Crystal record: Ta2AuAg (Pmmm)

The starting structure is that of TaAu (P4/mmm), with half of the Au replaced by Ag in one ordered arrangement.

How was it computed?
PBE: plane-wave DFT (VASP), gave the structure
MACE-MPA-0: machine-learned potential, relaxed for itself
r2SCAN: meta-GGA DFT (GPAW), at the PBE geometry

Computing times, on virtual CPUs of a shared server
Method | k-points | One run
PBE (VASP) | 14×9×7 | not given
r2SCAN (GPAW) | 14×9×7 | 3.7 min on 4 CPUs
MACE-MPA-0 | n/a | under 1 s on 1 CPU
One run is the wall time to compute the 4-atom cell from scratch, at fixed geometry with those k-points, plus any analysis of its bands, orbitals and charges, which differs between methods.

The density of states is a broadened average over interpolated bands, and can be 20% or more from the value at the Fermi level itself. The Fermi velocity is from interpolated bands, which at times puts it 10 to 20% too low.

Where are the atoms?
data_Ta2AuAg
_symmetry_space_group_name_H-M 'Pmmm'
_symmetry_Int_Tables_number 47
_cell_length_a 2.892
_cell_length_b 4.221
_cell_length_c 5.771
_cell_angle_alpha 90
_cell_angle_beta 90
_cell_angle_gamma 90
loop_
_atom_site_label
_atom_site_fract_x
_atom_site_fract_y
_atom_site_fract_z
Ag1 0 0 0.5
Ta1 0.5 0.5 0.2494
Au1 0 0 0

What does the calculation predict?
Property | Method and value
Formation energy (eV/atom) | PBE gives 0.163, MACE-MPA-0 gives 0.156
Volume per atom (Å³) | PBE gives 17.61, MACE-MPA-0 gives 17.39
Bulk modulus (GPa) | MACE-MPA-0 gives 183
Density of states at E_F (states/eV per atom) | PBE gives 0.78, r2SCAN gives 0.68
Mean Fermi velocity (10⁵ m/s) | PBE gives 4.8, r2SCAN gives 5.3

It has no band gap in PBE, and the states at the Fermi level are mainly Ta d. The force field EAM has no result, as it relaxes the crystal to another structure.

What is known of its stability?
At 0 K, MACE-MPA-0 finds no imaginary vibration in a supercell of 64 atoms. In PBE it is unstable against its elements.